Relaxed structures: K2N2O5

One point defect at a time was put into K2N2O5: O vacancy (site 5 of 5); K vacancy (6-fold site). The perfect cell has 54 atoms. Its lattice was held, and the atoms relaxed.

K2N2O5 (P1), relaxed in r2SCAN:
54
Lattice="0.7632 -10.3511 -0.0493 6.5692 5.0455 6.6642 -6.1434 -5.299 6.2285" pbc="T T T"
O 0.859 -5.043 2.619
O 0.477 0.133 2.643
N -2.312 -10.221 3.299
K 0.152 -7.697 3.277
N -2.694 -5.046 3.323
K -0.229 -2.521 3.302
O -1.678 -11.273 3.521
O -2.06 -6.098 3.546
N 1.798 -5.048 3.452
N 1.416 0.128 3.477
O 2.432 -6.1 3.675
O 2.051 -0.925 3.699
O -2.041 -9.174 3.933
O -2.422 -3.999 3.957
O 2.07 -4.001 4.086
O 1.688 1.175 4.111
O -3.689 -12.129 5.873
O -4.071 -6.954 5.897
O 0.421 -6.956 6.026
O 0.04 -1.78 6.051
O 4.913 -6.958 6.155
O 4.532 -1.782 6.179
N -3.405 -13.276 6.309
K -1.367 -10.504 6.333
N -3.787 -8.101 6.334
K -1.749 -5.328 6.358
N 0.705 -8.103 6.463
K 2.743 -5.331 6.487
N 0.323 -2.927 6.487
K 2.362 -0.155 6.511
K 7.235 -5.333 6.616
N 4.815 -2.929 6.616
K 6.854 -0.157 6.64
N 4.434 2.246 6.641
O -2.802 -8.151 7.108
O -3.184 -2.976 7.133
O 1.69 -8.154 7.237
O 1.308 -2.978 7.261
O 5.8 -2.98 7.39
O 5.419 2.195 7.415
O -0.793 -10.344 8.976
O -1.174 -5.169 9.001
O 3.318 -5.171 9.13
O 2.936 0.005 9.154
K -1.881 -7.823 9.659
K -2.262 -2.647 9.684
N 0.147 -10.349 9.809
K 2.611 -7.825 9.788
N -0.235 -5.174 9.834
K 2.23 -2.649 9.813
O 0.399 -6.226 10.057
O 0.018 -1.05 10.081
O 0.418 -9.302 10.443
O 0.037 -4.126 10.468

K2N2O5 (P1), relaxed in PBEsol:
54
Lattice="0.7364 -10.3461 0.0217 6.4601 5.0068 6.558 -6.3606 -5.3726 6.5303" pbc="T T T"
O 0.703 -5.084 2.702
O 0.335 0.089 2.691
K -0.018 -7.732 3.405
K -0.386 -2.559 3.394
N -2.496 -10.274 3.521
N -2.864 -5.101 3.51
N 1.655 -5.09 3.527
N 1.287 0.083 3.516
O -1.886 -11.339 3.767
O -2.254 -6.166 3.756
O 2.265 -6.155 3.772
O 1.897 -0.982 3.762
O -2.19 -9.216 4.125
O -2.558 -4.043 4.114
O 1.961 -4.032 4.13
O 1.593 1.141 4.12
O -4.197 -6.976 6.141
O -0.046 -1.792 6.146
O -3.829 -12.149 6.152
O 0.322 -6.965 6.157
O 4.841 -6.953 6.174
O 4.473 -1.78 6.163
K -1.481 -10.531 6.549
K -1.849 -5.358 6.538
K 2.301 -0.174 6.544
N -3.587 -13.313 6.574
N -3.955 -8.139 6.563
N 0.564 -8.128 6.58
K 2.67 -5.347 6.555
K 7.189 -5.336 6.571
N 0.196 -2.955 6.569
N 4.715 -2.944 6.585
K 6.82 -0.163 6.56
N 4.347 2.229 6.575
O -2.967 -8.239 7.332
O 1.552 -8.228 7.348
O -3.335 -3.066 7.321
O 1.184 -3.055 7.338
O 5.335 2.129 7.343
O 5.703 -3.044 7.354
O -1.138 -10.446 9.249
O -1.507 -5.273 9.238
O 2.644 -0.088 9.244
O 3.012 -5.262 9.255
K -2.228 -7.92 9.941
K -2.596 -2.747 9.93
K 1.923 -2.736 9.946
K 2.291 -7.909 9.957
N -0.187 -10.452 10.074
N -0.555 -5.279 10.063
O 0.055 -6.343 10.308
O -0.313 -1.17 10.297
O 0.119 -9.393 10.677
O -0.249 -4.22 10.666

A neutral O vacancy (site 5 of 5) in K2N2O5 (P1), 54-atom cell, spin-polarized, relaxed in r2SCAN:
53
Lattice="0.7632 -10.3511 -0.0493 6.5692 5.0455 6.6642 -6.1434 -5.299 6.2285" pbc="T T T"
O 0.869 -5.027 2.626
O 0.45 0.116 2.639
K 0.172 -7.685 3.239
N -2.317 -10.208 3.277
N -2.713 -5.054 3.291
K -0.243 -2.527 3.295
O -1.672 -11.255 3.495
O -2.068 -6.104 3.491
N 1.794 -5.028 3.476
N 1.396 0.118 3.464
O 2.424 -6.079 3.715
O 2.041 -0.929 3.68
O -2.037 -9.154 3.893
O -2.427 -4.007 3.92
O 2.055 -3.978 4.109
O 1.668 1.168 4.094
O -4.063 -6.913 5.878
O -3.542 -12.289 6.044
O 0.377 -6.946 6.031
O 4.883 -7.032 6.107
O 0.054 -1.741 6.054
O 4.541 -1.782 6.184
K -1.362 -10.471 6.289
N -3.792 -8.076 6.286
K -1.781 -5.245 6.329
N 0.676 -8.082 6.488
K 2.727 -5.362 6.495
N 0.272 -2.903 6.493
K 2.371 -0.125 6.5
K 7.17 -5.404 6.618
N 4.799 -2.941 6.605
K 6.933 -0.228 6.641
N 4.421 2.192 6.631
N -2.858 -13.06 6.773
O -2.835 -8.154 7.09
O 1.664 -8.11 7.26
O 1.255 -3.013 7.262
O 5.799 -3.027 7.359
O 5.428 2.175 7.378
O -0.805 -10.325 8.944
O -1.18 -5.174 8.98
O 3.292 -5.173 9.132
O 2.888 -0.004 9.155
K -1.888 -7.819 9.643
K -2.329 -2.64 9.551
N 0.123 -10.362 9.79
N -0.256 -5.171 9.832
K 2.202 -2.653 9.803
K 2.618 -7.825 9.871
O 0.381 -6.221 10.066
O -0.031 -1.078 10.054
O 0.406 -9.329 10.444
O -0.003 -4.124 10.469

A neutral O vacancy (site 5 of 5) in K2N2O5 (P1), 54-atom cell, spin-polarized, relaxed in PBEsol:
53
Lattice="0.7364 -10.3461 0.0217 6.4601 5.0068 6.558 -6.3606 -5.3726 6.5303" pbc="T T T"
O 0.702 -5.071 2.708
O 0.302 0.075 2.687
K -0.012 -7.72 3.375
K -0.394 -2.564 3.397
N -2.499 -10.263 3.509
N -2.888 -5.104 3.471
N 1.647 -5.074 3.541
N 1.267 0.078 3.496
O -2.265 -6.162 3.707
O 1.891 -0.981 3.733
O -1.89 -11.327 3.762
O 2.253 -6.14 3.798
O -2.185 -9.198 4.096
O 2.313 -9.204 4.111
O -2.575 -4.038 4.061
O 1.951 -4.013 4.141
O 4.769 -7.049 6.134
O -4.167 -6.927 6.164
O 0.25 -6.941 6.162
O 4.483 -1.79 6.168
O -0.001 -1.743 6.154
O -3.647 -12.316 6.326
K -5.921 -10.616 6.538
K -1.459 -10.511 6.512
N -3.987 -8.13 6.505
K -1.897 -5.214 6.502
K 2.32 -0.131 6.522
N 0.52 -8.092 6.602
K 2.63 -5.382 6.56
N 4.725 -2.958 6.573
N 0.146 -2.927 6.566
N 4.328 2.167 6.587
K 6.349 4.879 6.564
N -2.967 -13.091 7.041
O -3.06 -8.33 7.325
O 5.739 -3.075 7.306
O 5.358 2.136 7.309
O 1.526 -8.163 7.351
O 1.105 -3.112 7.352
O -1.127 -10.41 9.221
O -1.504 -5.278 9.208
O 2.596 -0.101 9.232
O 2.998 -5.26 9.254
K -2.666 -2.732 9.769
K -2.233 -7.914 9.912
K 1.903 -2.739 9.95
K 2.305 -7.91 10.003
N -0.194 -10.462 10.066
N -0.57 -5.274 10.055
O 0.04 -6.339 10.316
O -0.365 -1.207 10.285
O 0.136 -9.425 10.694
O -0.282 -4.215 10.661

A neutral K vacancy (6-fold site) in K2N2O5 (P1), 54-atom cell, spin-polarized, relaxed in r2SCAN:
53
Lattice="0.7632 -10.3511 -0.0493 6.5692 5.0455 6.6642 -6.1434 -5.299 6.2285" pbc="T T T"
O 0.829 -5.082 2.647
O 0.591 0.236 2.657
K -0.103 -2.399 3.086
N -2.542 -5.048 3.282
N -2.355 -10.198 3.357
K 0.112 -7.759 3.42
O -1.599 -11.184 3.476
N 1.739 -5.065 3.51
N 1.492 0.195 3.517
O -2.067 -6.124 3.707
O 2.14 -0.861 3.709
O 2.333 -6.123 3.815
O -2.168 -3.958 3.771
O -2.194 -9.188 4.088
O 2.024 -3.993 4.095
O 1.736 1.209 4.226
O -3.55 -12.054 5.773
O -3.949 -7.029 5.948
O 0.038 -1.865 5.929
N -3.058 -13.172 6.085
O 4.478 -1.786 6.096
O 4.977 -7.091 6.203
O 0.334 -6.944 6.203
K -1.279 -10.527 6.35
K -1.749 -5.146 6.327
N -4.03 -8.132 6.478
K 2.756 -5.313 6.532
N 0.312 -2.964 6.474
N 0.673 -8.087 6.604
K 6.899 -0.397 6.645
K 2.256 -0.231 6.556
N 4.352 2.116 6.678
N 4.607 -2.809 6.823
O -3.021 -2.799 7.099
O 1.321 -2.972 7.214
O -3.181 -8.523 7.288
O 1.747 -8.139 7.251
O 5.334 1.771 7.334
O 5.466 -2.747 7.714
O -1.073 -10.295 9.04
O -1.14 -5.12 8.99
O 3.141 -0.017 9.059
O 3.269 -5.175 9.197
O 0.068 -0.945 9.344
N 0.103 -10.307 9.516
K -1.886 -7.795 9.696
K -2.272 -2.594 9.65
K 2.705 -7.905 9.818
K 2.19 -2.581 9.814
N -0.229 -5.157 9.853
O 0.406 -6.213 10.051
O 0.493 -9.344 10.197
O 0.016 -4.133 10.541

A neutral K vacancy (6-fold site) in K2N2O5 (P1), 54-atom cell, spin-polarized, relaxed in PBEsol:
53
Lattice="0.7364 -10.3461 0.0217 6.4601 5.0068 6.558 -6.3606 -5.3726 6.5303" pbc="T T T"
O 0.738 -5.095 2.717
O 0.318 0.159 2.794
K -0.313 -2.466 3.176
K -0.008 -7.748 3.544
N -2.745 -5.096 3.461
N -2.513 -10.259 3.566
N 1.645 -5.065 3.587
N 1.303 0.133 3.563
O 1.952 -0.93 3.732
O -1.851 -11.303 3.754
O -2.223 -6.17 3.845
O 2.222 -6.125 3.929
O -2.381 -4.005 3.964
O 1.944 -3.979 4.143
O -2.264 -9.222 4.234
O 1.631 1.17 4.206
O -0.06 -1.859 6.046
O 4.446 -1.834 5.993
O -3.733 -12.079 6.057
O -3.972 -7.073 6.18
O 4.772 -7.114 6.324
N -3.261 -13.203 6.361
O 0.41 -6.863 6.419
K -5.964 -10.681 6.524
K -1.817 -5.18 6.488
K 2.261 -0.288 6.523
K -1.416 -10.55 6.576
N -4.098 -8.221 6.614
K 2.784 -5.211 6.586
N 0.22 -2.959 6.584
N 4.154 2.028 6.563
N 0.414 -8.091 6.676
N 4.629 -2.802 6.779
O 1.246 -2.98 7.304
O -3.147 -2.872 7.26
O 5.036 1.635 7.342
O 1.343 -8.523 7.393
O -3.307 -8.659 7.471
O 5.54 -2.687 7.609
O -1.462 -5.223 9.195
O 2.795 -0.108 9.163
O -1.36 -10.422 9.291
O 3.003 -5.242 9.291
O -0.287 -1.129 9.846
N -0.228 -10.425 9.871
K -2.215 -7.888 9.89
K -2.605 -2.706 9.929
K 2.353 -7.974 9.953
K 1.9 -2.665 10.004
N -0.538 -5.251 10.051
O 0.084 -6.314 10.269
O 0.167 -9.389 10.44
O -0.272 -4.214 10.712
